Relaxed structures: Sr2HfRuO6

Biaxial strain was applied to Sr2HfRuO6 in the (001) plane. Positive strain is tensile. The atoms and the rest of the lattice relaxed, so that the only stress is the imposed one.

Sr2HfRuO6 (I4/m), -1% biaxial strain in the (001) plane, spin-polarized, relaxed in PBEsol (GPAW):
{"group": "I4/m", "cell": {"a": 5.566, "c": 8.102}, "sites": [["Hf", "2a", 0, 0, 0], ["O", "4e", 0, 0, 0.2551], ["O", "8h", 0.1996, 0.2893, 0.5], ["Ru", "2b", 0, 0, 0.5], ["Sr", "4d", 0, 0.5, 0.25]]}

Sr2HfRuO6 (I4/m), +1% biaxial strain in the (001) plane, spin-polarized, relaxed in PBEsol (GPAW):
{"group": "I4/m", "cell": {"a": 5.679, "c": 8.013}, "sites": [["Hf", "2a", 0, 0, 0], ["O", "4e", 0, 0, 0.2552], ["O", "8h", 0.2093, 0.2798, 0.5], ["Ru", "2b", 0, 0, 0.5], ["Sr", "4d", 0, 0.5, 0.25]]}

Sr2HfRuO6 (I4/m), +2% biaxial strain in the (001) plane, spin-polarized, relaxed in PBEsol (GPAW):
{"group": "I4/m", "cell": {"a": 5.735, "c": 7.974}, "sites": [["Hf", "2a", 0, 0, 0], ["O", "4e", 0, 0, 0.2552], ["O", "8h", 0.2136, 0.2756, 0.5], ["Ru", "2b", 0, 0, 0.5], ["Sr", "4d", 0, 0.5, 0.25]]}

Sr2HfRuO6 (I4/m), +2% biaxial strain in the (001) plane, other dimensions held, spin-polarized, relaxed in PBEsol (GPAW):
{"group": "I4/m", "cell": {"a": 5.735, "c": 8.055}, "sites": [["Hf", "2a", 0, 0, 0], ["O", "4e", 0, 0, 0.2552], ["O", "8h", 0.2126, 0.2767, 0.5], ["Ru", "2b", 0, 0, 0.5], ["Sr", "4d", 0, 0.5, 0.25]]}
